Orthorhombic Rb2KOCl from first principles

The starting structure is a calculated one from the Alexandria database (agm004988305).

HSE06: hybrid DFT (our DFT code), gave the structure
r2SCAN: meta-GGA DFT (our DFT code), relaxed for itself
SevenNet-l3i5: machine-learned potential, relaxed for itself

Computing times, on virtual CPUs of a shared AMD EPYC server
Method | k-points | One run
HSE06 (our DFT code) | 7×7×3 | 54 s on 6 CPUs
r2SCAN (our DFT code) | 7×7×3 | 66 s on 1 CPU
r2SCAN+D4 (our DFT code) | 7×7×3 | 38 s on 1 CPU
HSE03 (VASP) | 4×4×2 | not given
SevenNet-l3i5 | n/a | under 1 s on 1 CPU
One run is the wall time to compute the 10-atom cell from scratch, at fixed geometry with those k-points, plus any analysis of its bands, orbitals and charges, which differs between methods.

The crystal is orthorhombic (Cmcm). Its primitive cell in POSCAR format:
Rb2KOCl
1.0
2.0866 -7.1795 0
2.0866 7.1795 0
0 0 9.8785
O Cl K Rb
2 2 2 4
Direct
0 0 0
0 0 0.5
0.2658 0.7342 0.25
0.7342 0.2658 0.75
0.9326 0.0674 0.25
0.0674 0.9326 0.75
0.6225 0.3775 0.0514
0.3775 0.6225 0.9486
0.3775 0.6225 0.5514
0.6225 0.3775 0.4486

K has 2 Cl at 3.18 and 2 O at 2.65 Å; Rb has 3 Cl at 3.38 to 3.53 and 2 O at 2.78 Å.

Property | Method and value
Band gap (eV) | HSE06 gives 2.35, r2SCAN gives 1.56
Formation energy (eV/atom) | HSE06 gives −1.375, r2SCAN gives −1.549, SevenNet-l3i5 gives −1.382
Volume per atom (Å³) | HSE06 gives 29.60, r2SCAN gives 29.04, SevenNet-l3i5 gives 30.73
Bulk modulus (GPa) | SevenNet-l3i5 gives 16
Harmonic-mean electron mass (m_e) | r2SCAN gives 0.417
Harmonic-mean hole mass (m_e) | r2SCAN gives 3.79

In HSE06 the gap is indirect.

At 0 K, PBEsol in our DFT code finds no imaginary vibration at the zone centre.